Relaxed structures: WIr

In WIr, every Ir atom was replaced by Co, Ni, Cu or Ru. Each began in the structure of WIr, and the atoms and the lattice relaxed within its symmetry.

WIr (Pmma), relaxed in PBEsol (our DFT code):
{"group": "Pmma", "cell": {"a": 4.442, "b": 2.756, "c": 4.807}, "sites": [["Ir", "2f", 0.25, 0.5, 0.3233], ["W", "2e", 0.25, 0, 0.8272]]}

WIr (Pmma), relaxed in optB88-vdW (VASP):
{"group": "Pmma", "cell": {"a": 4.49, "b": 2.789, "c": 4.869}, "sites": [["Ir", "2f", 0.25, 0.5, 0.3227], ["W", "2e", 0.25, 0, 0.8276]]}

WIr (Pmma), relaxed in vdW-DF3-opt1 (Quantum ESPRESSO):
{"group": "Pmma", "cell": {"a": 4.454, "b": 2.764, "c": 4.827}, "sites": [["Ir", "2f", 0.25, 0.5, 0.3235], ["W", "2e", 0.25, 0, 0.8276]]}

WIr (Pmma), relaxed in HSE06 (our DFT code):
{"group": "Pmma", "cell": {"a": 4.442, "b": 2.757, "c": 4.805}, "sites": [["Ir", "2f", 0.25, 0.5, 0.3223], ["W", "2e", 0.25, 0, 0.8271]]}

WIr (Pmma), relaxed in BLYP (SIESTA):
{"group": "Pmma", "cell": {"a": 4.533, "b": 2.821, "c": 4.93}, "sites": [["Ir", "2f", 0.25, 0.5, 0.321], ["W", "2e", 0.25, 0, 0.8277]]}

WCo (Pmma), relaxed in vdW-DF3-opt1 (Quantum ESPRESSO):
{"group": "Pmma", "cell": {"a": 4.247, "b": 2.642, "c": 4.546}, "sites": [["Co", "2f", 0.25, 0.5, 0.3277], ["W", "2e", 0.25, 0, 0.8135]]}

WCo (Pmma), relaxed in HSE06 (our DFT code):
{"group": "Pmma", "cell": {"a": 4.251, "b": 2.619, "c": 4.548}, "sites": [["Co", "2f", 0.25, 0.5, 0.3277], ["W", "2e", 0.25, 0, 0.8112]]}

WCo (Pmma), relaxed in BLYP (SIESTA):
{"group": "Pmma", "cell": {"a": 4.338, "b": 2.702, "c": 4.66}, "sites": [["Co", "2f", 0.25, 0.5, 0.3279], ["W", "2e", 0.25, 0, 0.8153]]}

WNi (Pmma), unstable to distortion according to a learned potential, relaxed in optB88-vdW (VASP):
{"group": "Pmma", "cell": {"a": 4.296, "b": 2.662, "c": 4.669}, "sites": [["Ni", "2f", 0.25, 0.5, 0.3415], ["W", "2e", 0.25, 0, 0.8244]]}

WNi (Pmma), unstable to distortion according to a learned potential, relaxed in vdW-DF3-opt1 (Quantum ESPRESSO):
{"group": "Pmma", "cell": {"a": 4.258, "b": 2.639, "c": 4.624}, "sites": [["Ni", "2f", 0.25, 0.5, 0.3411], ["W", "2e", 0.25, 0, 0.8234]]}

WNi (Pmma), unstable to distortion according to a learned potential, relaxed in r2SCAN (our DFT code):
{"group": "Pmma", "cell": {"a": 4.263, "b": 2.637, "c": 4.639}, "sites": [["Ni", "2f", 0.25, 0.5, 0.3419], ["W", "2e", 0.25, 0, 0.8239]]}

WNi (Pmma), unstable to distortion according to a learned potential, relaxed in HSE06 (our DFT code):
{"group": "Pmma", "cell": {"a": 4.256, "b": 2.617, "c": 4.658}, "sites": [["Ni", "2f", 0.25, 0.5, 0.3457], ["W", "2e", 0.25, 0, 0.8258]]}

WNi (Pmma), unstable to distortion according to a learned potential, relaxed in BLYP (SIESTA):
{"group": "Pmma", "cell": {"a": 4.346, "b": 2.696, "c": 4.746}, "sites": [["Ni", "2f", 0.25, 0.5, 0.3426], ["W", "2e", 0.25, 0, 0.8259]]}

WCu (Pmma), unstable to distortion according to a learned potential, relaxed in PBEsol (our DFT code):
{"group": "Pmma", "cell": {"a": 4.334, "b": 2.681, "c": 4.675}, "sites": [["Cu", "2f", 0.25, 0.5, 0.3495], ["W", "2e", 0.25, 0, 0.8375]]}

WCu (Pmma), unstable to distortion according to a learned potential, relaxed in vdW-DF3-opt1 (Quantum ESPRESSO):
{"group": "Pmma", "cell": {"a": 4.341, "b": 2.687, "c": 4.679}, "sites": [["Cu", "2f", 0.25, 0.5, 0.3498], ["W", "2e", 0.25, 0, 0.8375]]}

WCu (Pmma), unstable to distortion according to a learned potential, relaxed in r2SCAN (our DFT code):
{"group": "Pmma", "cell": {"a": 4.344, "b": 2.696, "c": 4.702}, "sites": [["Cu", "2f", 0.25, 0.5, 0.3511], ["W", "2e", 0.25, 0, 0.8384]]}

WCu (Pmma), unstable to distortion according to a learned potential, relaxed in HSE06 (our DFT code):
{"group": "Pmma", "cell": {"a": 4.358, "b": 2.688, "c": 4.739}, "sites": [["Cu", "2f", 0.25, 0.5, 0.3547], ["W", "2e", 0.25, 0, 0.8441]]}

WCu (Pmma), unstable to distortion according to a learned potential, relaxed in BLYP (SIESTA):
{"group": "Pmma", "cell": {"a": 4.441, "b": 2.734, "c": 4.842}, "sites": [["Cu", "2f", 0.25, 0.5, 0.3555], ["W", "2e", 0.25, 0, 0.8435]]}

WRu (Pmma), relaxed in PBEsol (our DFT code):
{"group": "Pmma", "cell": {"a": 4.389, "b": 2.808, "c": 4.718}, "sites": [["Ru", "2f", 0.25, 0.5, 0.3135], ["W", "2e", 0.25, 0, 0.8136]]}

WRu (Pmma), relaxed in vdW-DF3-opt1 (Quantum ESPRESSO):
{"group": "Pmma", "cell": {"a": 4.4, "b": 2.816, "c": 4.734}, "sites": [["Ru", "2f", 0.25, 0.5, 0.3137], ["W", "2e", 0.25, 0, 0.8142]]}

WRu (Pmma), relaxed in HSE06 (our DFT code):
{"group": "Pmma", "cell": {"a": 4.365, "b": 2.828, "c": 4.713}, "sites": [["Ru", "2f", 0.25, 0.5, 0.3098], ["W", "2e", 0.25, 0, 0.8073]]}

WRu (Pmma), relaxed in BLYP (SIESTA):
{"group": "Pmma", "cell": {"a": 4.483, "b": 2.878, "c": 4.848}, "sites": [["Ru", "2f", 0.25, 0.5, 0.3125], ["W", "2e", 0.25, 0, 0.8151]]}

WCu (Pmma), held on the lattice of WIr, relaxed in PBEsol (our DFT code):
{"group": "Pmma", "cell": {"a": 4.442, "b": 2.756, "c": 4.807}, "sites": [["Cu", "2f", 0.25, 0.5, 0.3516], ["W", "2e", 0.25, 0, 0.8419]]}

WCu (Pmma), held on the lattice of WIr, relaxed in vdW-DF3-opt1 (Quantum ESPRESSO):
{"group": "Pmma", "cell": {"a": 4.454, "b": 2.764, "c": 4.827}, "sites": [["Cu", "2f", 0.25, 0.5, 0.3526], ["W", "2e", 0.25, 0, 0.8424]]}

WCu (Pmma), held on the lattice of WIr, relaxed in r2SCAN (our DFT code):
{"group": "Pmma", "cell": {"a": 4.457, "b": 2.766, "c": 4.826}, "sites": [["Cu", "2f", 0.25, 0.5, 0.3536], ["W", "2e", 0.25, 0, 0.843]]}

WCu (Pmma), held on the lattice of WIr, relaxed in HSE06 (our DFT code):
{"group": "Pmma", "cell": {"a": 4.443, "b": 2.757, "c": 4.805}, "sites": [["Cu", "2f", 0.25, 0.5, 0.3559], ["W", "2e", 0.25, 0, 0.848]]}

WCu (Pmma), held on the lattice of WIr, relaxed in BLYP (SIESTA):
{"group": "Pmma", "cell": {"a": 4.533, "b": 2.821, "c": 4.931}, "sites": [["Cu", "2f", 0.25, 0.5, 0.358], ["W", "2e", 0.25, 0, 0.8484]]}
